Relaxed structures: PtNiGe2

Films of PtNiGe2 were cut with (010) or (110) faces. Each has the bulk's composition, and bare surfaces. Indices refer to the conventional cell of the ordered crystal (Pmc21). The in-plane lattice was held at the bulk's, and all atoms relaxed.

PtNiGe2 (Pmc21), relaxed in PBEsol (SIESTA):
{"group": "Pmc2_1", "cell": {"a": 3.555, "b": 5.986, "c": 5.571}, "sites": [["Ge", "2a", 0, 0.3162, 0.1809], ["Ge", "2b", 0.5, 0.1396, 0.812], ["Ni", "2a", 0, 0.0561, 0.5079], ["Pt", "2b", 0.5, 0.4306, 0.4993]]}

The (010) surface of PtNiGe2 (Pmc21), 12.1 Å film, relaxed in PBEsol (SIESTA):
16
Lattice="5.5711 0 0 0 3.5546 0 0 0 24.3042" pbc="T T F"
Pt 5.383 1.777 6.898
Ge 3.723 0 7.159
Ge 1.815 1.777 8.263
Ni 0.062 0 8.85
Ni 2.874 0 9.495
Ge 4.541 1.777 9.977
Ge 1.06 0 11.034
Pt 2.826 1.777 11.759
Pt 0.041 1.777 12.545
Ge 3.846 0 13.271
Ge 1.756 1.777 14.327
Ni 0.088 0 14.809
Ni 2.847 0 15.454
Ge 4.601 1.777 16.041
Ge 0.937 0 17.145
Pt 2.598 1.777 17.406

The (110) surface of PtNiGe2 (Pmc21), 12.4 Å film, relaxed in PBE (Quantum ESPRESSO):
32
Lattice="5.6045 0 0 0 7.0395 0 0 0 24.5002" pbc="T T F"
Ge 4.582 0.371 6.601
Ge 3.792 3.696 6.645
Ni 5.551 2.355 7.646
Pt 2.823 5.912 7.555
Pt 5.567 5.158 7.771
Ni 2.907 1.705 7.859
Ge 1.032 0.348 8.458
Ge 1.748 3.666 8.583
Ge 4.495 2.067 9.688
Ge 3.896 5.355 9.739
Pt 2.793 0.501 10.538
Ni 0.053 3.973 10.595
Ni 2.802 3.45 10.826
Pt 0.011 6.881 10.853
Ge 1.058 2.033 11.675
Ge 1.728 5.371 11.784
Ge 4.53 3.804 12.716
Ge 3.86 0.102 12.825
Pt 2.813 2.293 13.647
Ni 5.604 5.725 13.674
Ni 2.855 5.202 13.905
Pt 5.595 1.634 13.962
Ge 1.693 0.068 14.812
Ge 1.093 3.82 14.761
Ge 4.55 5.509 15.918
Ge 3.834 1.787 16.042
Ni 0.105 0.43 16.641
Pt 2.764 4.017 16.729
Pt 0.021 3.263 16.945
Ni 2.748 6.82 16.854
Ge 1.78 1.764 17.899
Ge 0.99 5.479 17.855

The (110) surface of PtNiGe2 (Pmc21), 12.4 Å film, relaxed in PBEsol (SIESTA):
32
Lattice="5.5711 0 0 0 6.961 0 0 0 24.5002" pbc="T T F"
Ge 4.562 0.389 6.666
Ge 3.756 3.648 6.718
Pt 2.799 5.861 7.615
Ni 5.528 2.349 7.7
Ni 2.89 1.68 7.936
Pt 5.532 5.098 7.86
Ge 1.007 0.359 8.528
Ge 1.754 3.618 8.665
Ge 4.483 2.047 9.716
Ge 3.85 5.281 9.78
Pt 2.763 0.503 10.546
Ni 0.074 3.943 10.584
Ni 2.802 3.388 10.875
Pt 0 6.786 10.895
Ge 1.032 2.013 11.68
Ge 1.736 5.298 11.811
Ge 4.521 3.775 12.69
Ge 3.817 0.098 12.82
Pt 2.786 2.287 13.606
Ni 0.017 5.684 13.625
Ni 2.86 5.13 13.916
Pt 5.549 1.608 13.954
Ge 1.065 3.791 14.72
Ge 1.698 0.064 14.784
Ge 4.539 5.455 15.835
Ge 3.792 1.752 15.972
Ni 0.105 0.431 16.564
Pt 2.746 3.974 16.64
Ni 2.742 6.723 16.8
Pt 0.014 3.211 16.885
Ge 1.777 1.723 17.835
Ge 0.971 5.424 17.782
